Tetragonal LiGaI4 from first principles

The starting structure is a calculated one from the Open Quantum Materials Database.

PBEsol: plane-wave DFT (GPAW), gave the structure
HSE06: hybrid DFT (VASP), relaxed for itself
PET-MAD-S 1.6+D3(BJ): machine-learned potential, relaxed for itself
r2SCAN: meta-GGA DFT (GPAW), relaxed for itself

Computing times, on virtual CPUs of a shared Intel Xeon server
Method | k-points | One run
PBEsol (GPAW) | 5×5×5 | 51 s on 2 CPUs
r2SCAN (GPAW) | 5×5×5 | 3.3 min on 2 CPUs
TASK (GPAW) | 5×5×5 | 2.3 min on 2 CPUs
DD-r2SCANH (VASP) | 3×3×3 | not given
HSE06 (VASP) | 3×3×3 | not given
PET-MAD-S 1.6+D3(BJ) | n/a | under 1 s on 1 CPU
One run is the wall time to compute the 6-atom cell from scratch, at fixed geometry with those k-points, plus any analysis of its bands, orbitals and charges, which differs between methods. One run of DD-r2SCANH (VASP) leaves out the run for its permittivity. Semilocal runs correct the energies, forces and stresses of HSE06 (VASP) for a coarse k-mesh, and a single run's time leaves them out.

Spin-orbit coupling is left out of the properties listed below, though the crystal holds I. The formation energy's elemental references include the I2 molecule. The HSE06 k-mesh is coarse, which can put its gap about 0.05 eV off.

The crystal is tetragonal (I-4). Its primitive cell in extended XYZ format, in Å:
6
Lattice="-3.2473 3.2473 5.5682 3.2473 -3.2473 5.5682 3.2473 3.2473 -5.5682" pbc="T T T"
Li 0 0 0
Ga 3.247 0 2.784
I 1.655 -1.419 4.23
I 1.828 1.592 1.338
I 1.592 4.667 -1.338
I 1.419 1.655 6.906

Li has 4 I at 2.77 Å; Ga has 4 I at 2.58 Å.

At 0 K, PBEsol finds no imaginary vibration at the zone centre.

Property | PBEsol | HSE06 | PET-MAD-S 1.6+D3(BJ) | r2SCAN
Band gap (eV) | 2.50 | 3.87 | n/a | 3.04
Formation energy (eV/atom) | −0.948 | −0.958 | −1.102 | −1.039
Volume per atom (Å³) | 39.15 | 43.25 | 37.75 | 41.47
Bulk modulus (GPa) | 6 | n/a | 10 | 6
Harmonic-mean electron mass (m_e) | 0.808 | 1.023 | n/a | 0.960
Shear modulus (GPa) | 3 | n/a | 6 | 4
Debye temperature from elasticity (K) | 88 | n/a | 117 | 93
Highest TO phonon at Γ (cm⁻¹) | 296 | n/a | 308 | 283

In PBEsol the gap is indirect; the valence edge is mainly I p; the conduction edge is mainly Ga s and I p.